Relaxed structures: BAs

Biaxial strain was applied to BAs in the (001) plane. Positive strain is tensile. The atoms and the rest of the lattice relaxed, so that the only stress is the imposed one.

BAs (F-43m), relaxed in PBE+D3 (VASP):
{"group": "F-43m", "cell": {"a": 4.79}, "sites": [["As", "4a", 0, 0, 0], ["B", "4d", 0.25, 0.25, 0.75]]}

BAs (F-43m), +0.75% biaxial strain in the (001) plane, relaxed in PBEsol (Quantum ESPRESSO):
{"group": "I-4m2", "cell": {"a": 3.397, "c": 4.75}, "sites": [["As", "2a", 0, 0, 0], ["B", "2d", 0, 0.5, 0.75]]}

BAs (F-43m), +0.75% biaxial strain in the (001) plane, relaxed in PBE+D3 (VASP):
{"group": "I-4m2", "cell": {"a": 3.412, "c": 4.772}, "sites": [["As", "2a", 0, 0, 0], ["B", "2d", 0, 0.5, 0.75]]}

BAs (F-43m), +0.75% biaxial strain in the (001) plane, relaxed in PBE (CP2K):
{"group": "I-4m2", "cell": {"a": 3.434, "c": 4.803}, "sites": [["As", "2a", 0, 0, 0], ["B", "2d", 0, 0.5, 0.75]]}

BAs (F-43m), +1.5% biaxial strain in the (001) plane, relaxed in PBE+D3 (VASP):
{"group": "I-4m2", "cell": {"a": 3.438, "c": 4.754}, "sites": [["As", "2a", 0, 0, 0], ["B", "2c", 0, 0.5, 0.25]]}

BAs (F-43m), +2.25% biaxial strain in the (001) plane, relaxed in PBEsol (Quantum ESPRESSO):
{"group": "I-4m2", "cell": {"a": 3.448, "c": 4.713}, "sites": [["As", "2a", 0, 0, 0], ["B", "2c", 0, 0.5, 0.25]]}

BAs (F-43m), +2.25% biaxial strain in the (001) plane, relaxed in PBE+D3 (VASP):
{"group": "I-4m2", "cell": {"a": 3.463, "c": 4.736}, "sites": [["As", "2a", 0, 0, 0], ["B", "2d", 0, 0.5, 0.75]]}

BAs (F-43m), +2.25% biaxial strain in the (001) plane, relaxed in PBE (CP2K):
{"group": "I-4m2", "cell": {"a": 3.485, "c": 4.77}, "sites": [["As", "2a", 0, 0, 0], ["B", "2d", 0, 0.5, 0.75]]}

BAs (F-43m), +2.25% biaxial strain in the (001) plane, other dimensions held, relaxed in PBEsol (Quantum ESPRESSO):
{"group": "I-4m2", "cell": {"a": 3.448, "c": 4.769}, "sites": [["As", "2a", 0, 0, 0], ["B", "2c", 0, 0.5, 0.25]]}

BAs (F-43m), +2.25% biaxial strain in the (001) plane, other dimensions held, relaxed in PBE+D3 (VASP):
{"group": "I-4m2", "cell": {"a": 3.463, "c": 4.79}, "sites": [["As", "2a", 0, 0, 0], ["B", "2d", 0, 0.5, 0.75]]}

BAs (F-43m), +2.25% biaxial strain in the (001) plane, other dimensions held, relaxed in PBE (CP2K):
{"group": "I-4m2", "cell": {"a": 3.485, "c": 4.82}, "sites": [["As", "2a", 0, 0, 0], ["B", "2d", 0, 0.5, 0.75]]}
